Relaxed structures: BiSb3Se4Te2

In BiSb3Se4Te2, one Sb atom in 9 (site 1 of 3) was replaced by Si, Sn or Pb. All runs used one cell of 30 atoms, in which the atoms and the lattice relaxed.

BiSb3Se4Te2 (P1), relaxed in PBE+D3(BJ) (VASP):
30
Lattice="7.1718 -4.1322 0.0113 -2.3786 4.1291 9.6402 -7.1763 -8.2722 -0.005" pbc="T T T"
Bi -4.799 -8.276 2.021
Bi -4.797 -4.141 2.019
Bi 2.376 -4.139 2.028
Sb -1.175 -10.342 2.109
Sb -1.173 -6.207 2.107
Sb -1.172 -2.072 2.105
Se -2.326 -8.272 3.596
Se -6.058 -6.206 3.608
Se 1.115 -6.204 3.617
Se -2.325 -4.137 3.594
Se 4.849 -4.135 3.603
Se 1.116 -2.069 3.615
Se -3.58 -6.206 6.052
Se -7.167 -4.139 6.104
Se 0.006 -4.137 6.113
Se -3.578 -2.071 6.05
Se 3.595 -2.069 6.059
Se 0.007 -0.002 6.111
Sb -4.777 -4.139 7.501
Sb 2.396 -4.137 7.51
Sb 2.397 -0.002 7.508
Sb -1.167 -2.07 7.649
Sb -1.165 2.065 7.647
Sb -1.168 -6.205 7.651
Te -5.939 -6.208 9.585
Te -2.42 -4.139 9.627
Te -5.937 -2.074 9.583
Te 1.236 -2.071 9.592
Te -2.418 -0.004 9.625
Te 4.755 -0.001 9.634

Si substituting for Sb (site 1 of 3) in BiSb3Se4Te2 (P1), 1 in 9, relaxed in PBE+D3(BJ) (VASP):
30
Lattice="7.12 -4.0944 0.0192 -2.3612 4.0729 9.6215 -7.1168 -8.1832 0.0073" pbc="T T T"
Te -0.04 -4.075 0.024
Bi -4.8 -8.233 1.857
Bi 2.387 -8.145 1.961
Sb -1.162 -6.156 2.14
Bi 2.358 -4.086 2.068
Sb -1.139 -10.214 2.186
Sb -1.178 -2.061 2.178
Se -2.331 -8.18 3.588
Se 1.119 -6.152 3.648
Se -5.973 -6.134 3.565
Se -2.336 -4.127 3.644
Se 1.108 -2.029 3.623
Se 4.827 -4.043 3.705
Se -3.526 -2.039 6.034
Se -3.664 -6.418 6.143
Se -7.112 -4.123 6.083
Se -0.005 -4.11 6.102
Se 3.447 -1.836 6.15
Se 0.247 -0.022 6.176
Si 2.345 -0.043 7.385
Sb -4.743 -4.146 7.468
Sb 2.366 -4.042 7.492
Sb -1.19 -6.217 7.669
Sb -1.105 -2.05 7.651
Sb -1.115 2.046 7.699
Te -5.871 -2.07 9.522
Te 1.285 -1.973 9.542
Te 1.286 1.941 9.51
Te -2.399 -4.101 9.602
Te 4.62 -0.045 9.568

Sn substituting for Sb (site 1 of 3) in BiSb3Se4Te2 (P1), 1 in 9, relaxed in PBE+D3(BJ) (VASP):
30
Lattice="7.1595 -4.1056 0.0097 -2.3724 4.1089 9.6209 -7.1852 -8.2558 -0.0009" pbc="T T T"
Te -0.059 -8.238 0.007
Bi -4.818 -8.257 1.991
Bi -4.8 -4.13 2.019
Bi 2.359 -4.114 2.027
Sb -1.182 -10.292 2.12
Sb -1.188 -6.191 2.131
Sb -1.188 -2.046 2.117
Se -2.336 -8.231 3.616
Se -6.073 -6.196 3.627
Se 1.101 -6.177 3.632
Se -2.333 -4.107 3.609
Se 4.821 -4.111 3.619
Se 1.094 -2.047 3.619
Se -3.549 -6.159 6.016
Se -3.583 -2.081 6.027
Se 3.613 -2.113 5.999
Se -7.165 -4.141 6.08
Se -0.001 -4.129 6.089
Se -0.04 -0.02 6.077
Sb -4.774 -4.148 7.478
Sb 2.391 -4.119 7.474
Sn 2.411 -0.01 7.451
Sb -1.178 -6.187 7.639
Sb -1.163 -2.052 7.638
Sb -1.165 2.028 7.617
Te -5.948 -6.213 9.578
Te -5.932 -2.08 9.578
Te 1.223 -2.064 9.584
Te -2.427 -0.006 9.606
Te 4.749 0.008 9.626

Pb substituting for Sb (site 1 of 3) in BiSb3Se4Te2 (P1), 1 in 9, relaxed in PBE+D3(BJ) (VASP):
30
Lattice="7.1493 -4.1042 0.0076 -2.3563 4.1342 9.6018 -7.2223 -8.3351 -0.0102" pbc="T T T"
Te -0.076 -12.414 0.023
Te -0.094 -8.289 0.022
Bi -4.836 -8.304 2.034
Bi -4.816 -4.172 2.032
Bi 2.352 -4.128 2.011
Sb -1.224 -10.362 2.074
Sb -1.212 -6.223 2.14
Sb -1.175 -2.053 2.075
Se -2.358 -8.271 3.628
Se -6.106 -6.24 3.633
Se 1.083 -6.199 3.629
Se -2.318 -4.092 3.584
Se 4.81 -4.149 3.56
Se 1.098 -2.049 3.619
Se 3.649 -2.236 5.946
Se -3.508 -6.075 5.961
Se -3.616 -2.128 6.015
Se -0.162 -0.036 6.034
Se -7.198 -4.198 6.064
Se -0.006 -4.147 6.068
Pb 2.428 0.014 7.401
Sb -4.799 -4.185 7.461
Sb 2.383 -4.158 7.457
Sb -1.198 -6.204 7.612
Sb -1.184 -2.067 7.61
Sb -1.195 1.998 7.568
Te -5.998 -6.244 9.587
Te -5.944 -2.105 9.585
Te 1.203 -2.092 9.578
Te -2.428 -0.019 9.574
